Computed properties of Mn6InGaC2 (Fm-3m)

This crystal was modelled from Mn3InC (Pm-3m) by making a 1 + 1 superlattice of In and Ga (111) planes.

Structure relaxed by PBEsol in the program VASP. Also run on that structure: r2SCAN (GPAW). Relaxed separately: the machine-learned potential PET-OMat-S and LDA (GPAW).

Computing times, on virtual CPUs of a shared Intel Xeon server
Method | k-points | One run
PBEsol (VASP) | 8×8×8 | not given
LDA (GPAW) | 8×8×8 | 1.7 min on 6 CPUs
r2SCAN (GPAW) | 8×8×8 | 3 min on 8 CPUs
PET-OMat-S | n/a | under 1 s on 1 CPU
One run is the wall time to compute the 10-atom cell from scratch, at fixed geometry with those k-points, plus any analysis of its bands, orbitals and charges, which differs between methods.

The formation energy's elemental references include diamond-cubic C and antiferromagnetic fcc Mn. The density of states is a broadened average over interpolated bands, and can be 20% or more from the value at the Fermi level itself. Bulk Mn6InGaC2 (1 + 1 superlattice) was computed with parallel spins. At its relaxed geometry under PBEsol, one antiparallel start ends about 40 meV per magnetic atom higher, and no other order was tried.

The crystal is cubic (Fm-3m). Its primitive cell in POSCAR format:
Mn6InGaC2
1.0
5.3916 0 0
-2.6958 4.6693 0
2.6958 -1.5564 4.4022
C Mn Ga In
2 6 1 1
Direct
0 0 0
0.5 0.5 0.5
0.75 0.25 0.25
0.25 0.75 0.75
0.25 0.25 0.25
0.75 0.75 0.75
0.75 0.75 0.25
0.25 0.25 0.75
0.25 0.75 0.25
0.75 0.25 0.75

Formation energy (eV/atom): PBEsol gives −0.106, PET-OMat-S gives −0.105, LDA gives −0.055
Spin moment per atom (μB): PBEsol gives 0.81, r2SCAN gives 1.57, LDA gives 0.74
Volume per atom (Å³): PBEsol gives 11.08, PET-OMat-S gives 11.55, LDA gives 10.76
Bulk modulus (GPa): PET-OMat-S gives 129
Density of states within 0.4 eV of E_F (states/eV per atom): PBEsol gives 0.92, r2SCAN gives 0.74, LDA gives 0.97

It has no band gap in PBEsol, and the states at the Fermi level are mainly Mn d.

At 0 K, PET-OMat-S finds no imaginary vibration in a supercell of 80 atoms.